Crystal record: Au4AgIn (Cmmm)

The starting structure is a calculated one from the Alexandria database (agm005737350).

Method
The geometry is from r2SCAN (our DFT code, 500 eV cutoff) under symmetry constraints. Values from the hybrid HSE06 (our DFT code), PBEsol (our DFT code) and the machine-learned potential PET-OMat-S follow a separate relaxation.

Computing times, on virtual CPUs of a shared AMD EPYC server
Method | k-points | One run
r2SCAN (our DFT code) | 9×9×8 | 76 s on 1 CPU
r2SCAN (VASP) | 9×9×8 | not given
PBEsol (our DFT code) | 9×9×8 | 53 s on 1 CPU
r2SCAN+SOC (our DFT code) | 9×9×8 | 1.9 min on 6 CPUs
mBEEF (VASP) | 9×9×8 | not given
HSE06 (our DFT code) | 9×9×8 | 45 s on 12 CPUs
HSE12s (our DFT code) | 9×9×8 | 51 s on 12 CPUs
PET-OMat-S | n/a | under 1 s on 1 CPU
One run is the wall time to compute the 6-atom cell from scratch, at fixed geometry with those k-points, plus any analysis of its bands, orbitals and charges, which differs between methods.

A machine-learned potential finds that this structure, once disturbed, distorts and gains at least 19 meV per atom. HSE06 tends to make a metal's bands too wide and its moments too large, so a GGA is often nearer to measurement. The density of states is a broadened average over interpolated bands, and can be 20% or more from the value at the Fermi level itself.

Structure
The crystal is orthorhombic (Cmmm). Its primitive cell in POSCAR format:
Au4AgIn
1.0
2.4774 -4.4516 0
2.4774 4.4516 0
0 0 4.9583
Ag In Au
1 1 4
Direct
0 0 0
0.5 0.5 0.5
0.6663 0.3337 0
0.3337 0.6663 0
0.8345 0.1655 0.5
0.1655 0.8345 0.5

Properties
Property | r2SCAN | HSE06 | PBEsol | PET-OMat-S
Formation energy (eV/atom) | −0.105 | −0.106 | −0.091 | −0.099
Volume per atom (Å³) | 18.23 | 18.24 | 17.64 | 18.78
Density of states within 0.4 eV of E_F (states/eV per atom) | 0.28 | 0.24 | 0.28 | n/a

It has no band gap in r2SCAN. It has none in HSE06 or HSE12s either.

Stability
At 0 K, PBEsol finds it unstable, with imaginary vibration at the zone centre (down to 34i cm⁻¹).